Hexagonal Ta2MoTe6 from first principles

This crystal was built from W2MoTe6 (P-6m2) by replacing W by Ta.

Method
We optimised the atoms and lattice with plane-wave r2SCAN+rVV10 in VASP, keeping the symmetry. For comparison we relaxed it with rev-vdW-DF2 (VASP).

Computing times, on virtual CPUs of a shared Intel Xeon server
Method | k-points | One run
r2SCAN+rVV10 (VASP) | 10×10×2 | 8.3 min on 16 CPUs
rev-vdW-DF2 (VASP) | 10×10×2 | 6.2 min on 16 CPUs
r2SCAN (VASP) | 10×10×2 | 19 min on 2 CPUs
HSE06 (VASP) | 5×5×1 | 5.3 min on 16 CPUs
One run is the wall time to compute the 9-atom cell from scratch, at fixed geometry with those k-points, plus any analysis of its bands, orbitals and charges, which differs between methods.

The density of states is a broadened average over interpolated bands, and can be 20% or more from the value at the Fermi level itself.

Properties
Property | Method and value
Formation energy (eV/atom) | r2SCAN+rVV10 gives −0.341, rev-vdW-DF2 gives −0.272
Volume per atom (Å³) | r2SCAN+rVV10 gives 27.78, rev-vdW-DF2 gives 27.21
Density of states at E_F (states/eV per atom) | r2SCAN+rVV10 gives 0.57, rev-vdW-DF2 gives 0.65

It has no band gap in r2SCAN+rVV10, and the states at the Fermi level are mainly Ta d and Te p.

Structure
The crystal is hexagonal (P-6m2). Its primitive cell in POSCAR format:
Ta2MoTe6
1.0
3.644 0 0
-1.822 3.1558 0
0 0 21.7409
Mo Te Ta
1 6 2
Direct
0.3333 0.6667 0
0 0 0.081
0 0 0.919
0.3333 0.6667 0.2382
0.3333 0.6667 0.7618
0.3333 0.6667 0.4067
0.3333 0.6667 0.5933
0 0 0.3224
0 0 0.6776